Relaxed structures: HfW2TiO8

One point defect at a time was put into HfW2TiO8: O vacancy (site 3 of 4); Hf-on-W antisite (site 2 of 2); H interstitial. The perfect cell has 24 atoms. Its lattice was held, and the atoms relaxed.

HfW2TiO8 (Cmm2), relaxed in r2SCAN (VASP):
{"group": "Cmm2", "cell": {"a": 6.822, "b": 6.854, "c": 5.858}, "sites": [["Hf", "2a", 0, 0, 0.75], ["O", "4d", 0.1952, 0.5, 0.7479], ["O", "4d", 0.2203, 0.5, 0.2713], ["O", "4e", 0, 0.2133, 0.0055], ["O", "4e", 0, 0.2166, 0.4776], ["Ti", "2b", 0, 0.5, 0.0158], ["W", "2a", 0, 0, 0.2374], ["W", "2b", 0, 0.5, 0.4921]]}

HfW2TiO8 (Cmm2), relaxed in PBEsol (VASP):
{"group": "Cmm2", "cell": {"a": 6.8, "b": 6.823, "c": 5.858}, "sites": [["Hf", "2a", 0, 0, 0.7501], ["O", "4d", 0.1946, 0.5, 0.7473], ["O", "4d", 0.2172, 0.5, 0.2705], ["O", "4e", 0, 0.2122, 0.0082], ["O", "4e", 0, 0.2133, 0.4782], ["Ti", "2b", 0, 0.5, 0.0113], ["W", "2a", 0, 0, 0.2396], ["W", "2b", 0, 0.5, 0.4906]]}

A neutral O vacancy (site 3 of 4) in HfW2TiO8 (Cmm2), 24-atom cell, relaxed in r2SCAN (VASP):
23
Lattice="0 6.8216 0 -6.8539 0 0 3.4269 -3.4108 5.8582" pbc="T T T"
O -4.877 3.398 0.065
O -1.977 3.398 0.065
Ti 0 3.403 0.065
Ti -3.427 6.664 0.093
O -3.427 1.384 1.333
W 0 -0.001 1.412
O -3.427 5.276 1.358
W -3.427 3.316 1.547
O 0 1.918 1.558
O 0 4.941 1.649
O -1.553 0.081 2.831
O 1.553 0.081 2.831
O -4.952 3.437 2.799
O -1.902 3.437 2.799
W 0 3.423 2.908
W -3.427 0.268 3.13
O 0 -2.086 4.394
O -3.427 -1.296 4.364
Hf 0 -0.039 4.433
O 0 2.061 4.376
Hf -3.427 3.454 4.384
O -1.982 3.364 5.835
O 1.982 3.364 5.835

A neutral O vacancy (site 3 of 4) in HfW2TiO8 (Cmm2), 24-atom cell, relaxed in PBEsol (VASP):
23
Lattice="0 6.7998 0 -6.8227 0 0 3.4113 -3.3999 5.8583" pbc="T T T"
O -5.391 6.741 0.009
O -1.432 6.741 0.009
O -4.849 3.395 0.081
O -1.973 3.395 0.081
Ti -3.411 6.729 0.111
W 0 -0.001 1.438
O -3.411 1.408 1.362
O -3.411 5.317 1.407
O 0 1.942 1.539
W -3.411 3.381 1.531
O 0 4.872 1.646
O -1.509 0.054 2.806
O 1.509 0.054 2.806
O -4.896 3.392 2.804
O -1.926 3.392 2.804
W 0 3.397 2.908
W -3.411 0.194 3.097
O 0 -2.078 4.38
O -3.411 -1.338 4.362
Hf 0 -0.005 4.433
O 0 2.074 4.382
Hf -3.411 3.386 4.404
Ti -3.411 0.029 5.806

A neutral Hf-on-W antisite (site 2 of 2) in HfW2TiO8 (Cmm2), 24-atom cell, relaxed in r2SCAN (VASP):
24
Lattice="0 6.8216 0 -6.8539 0 0 3.4269 -3.4108 5.8582" pbc="T T T"
O -5.418 0 0.039
O -1.435 0 0.039
O -4.858 3.411 0.09
O -1.996 3.411 0.09
Ti 0 3.411 0.145
W 0 0 1.352
O -3.427 1.417 1.404
O -3.427 5.405 1.404
W -3.427 3.411 1.491
O 0 1.916 1.554
O 0 4.905 1.554
O -4.907 3.411 2.806
O -1.947 3.411 2.806
O -1.352 0 2.869
O 1.352 0 2.869
W 0 3.411 2.855
Hf -3.427 0 2.969
Hf -3.427 3.411 4.342
O 0 -2.067 4.389
Hf 0 0 4.43
O 0 2.067 4.389
O -3.427 -1.355 4.465
O -3.427 1.355 4.465
Ti 0 3.411 5.767

A neutral Hf-on-W antisite (site 2 of 2) in HfW2TiO8 (Cmm2), 24-atom cell, relaxed in PBEsol (VASP):
24
Lattice="0 6.7998 0 -6.8227 0 0 3.4113 -3.3999 5.8583" pbc="T T T"
O -5.388 0 0.045
O -1.434 0 0.045
O -4.832 3.4 0.099
O -1.991 3.4 0.099
Ti 0 3.4 0.132
W 0 0 1.351
O -3.411 1.41 1.398
O -3.411 5.39 1.398
W -3.411 3.4 1.496
O 0 1.923 1.56
O 0 4.877 1.56
O -4.878 3.4 2.804
O -1.945 3.4 2.804
O -1.343 0 2.859
O 1.343 0 2.859
W 0 3.4 2.879
Hf -3.411 0 2.953
Hf -3.411 3.4 4.35
O 0 -2.046 4.383
Hf 0 0 4.429
O 0 2.046 4.383
O -3.411 -1.343 4.474
O -3.411 1.343 4.474
Ti 0 3.4 5.748

A neutral H interstitial in HfW2TiO8 (Cmm2), 24-atom cell, relaxed in r2SCAN (VASP):
25
Lattice="0 6.8216 0 -6.8539 0 0 3.4269 -3.4108 5.8582" pbc="T T T"
Ti -3.33 -0.02 0.061
Ti -0.064 3.302 0.06
W 0.083 -0.067 1.32
W -3.366 3.347 1.395
O -3.462 1.437 1.548
O 0.178 1.849 1.509
O -0.003 4.847 1.529
O -3.295 5.273 1.531
O -1.394 0.035 2.739
O -1.87 3.252 2.713
W -3.331 -0.068 2.818
O 1.555 -0.116 2.772
O -4.854 3.409 2.766
W 0.057 3.354 2.837
Hf 0.117 -0.053 4.243
O -3.416 1.254 4.328
O 0.115 2.023 4.339
Hf -3.365 3.333 4.335
O -0.019 -2.11 4.354
O -3.266 -1.4 4.353
O 1.491 -0.068 5.836
O -1.434 0.322 5.794
H -1.559 1.308 5.752
O -1.872 3.117 5.802
O 2.034 3.371 5.819

A neutral H interstitial in HfW2TiO8 (Cmm2), 24-atom cell, relaxed in PBEsol (VASP):
25
Lattice="0 6.7998 0 -6.8227 0 0 3.4113 -3.3999 5.8583" pbc="T T T"
Ti -3.309 -0.01 0.033
Ti -0.056 3.28 0.037
W 0.086 -0.078 1.33
W -3.361 3.342 1.39
O 0.175 1.856 1.51
O -0.001 4.803 1.528
O -3.282 5.277 1.527
O -3.438 1.415 1.552
O -1.367 0.019 2.727
O -1.886 3.244 2.706
W -3.318 -0.067 2.817
O 1.53 -0.122 2.772
W 0.05 3.336 2.828
O -4.816 3.395 2.768
O -0.022 -2.111 4.337
O -3.237 -1.396 4.348
Hf 0.105 -0.053 4.267
O -3.4 1.243 4.329
O 0.119 2.021 4.338
Hf -3.349 3.318 4.332
O -1.424 0.354 5.801
H -1.558 1.366 5.771
O -1.866 3.081 5.812
O 2.03 3.363 5.84
O 1.485 -0.076 5.854
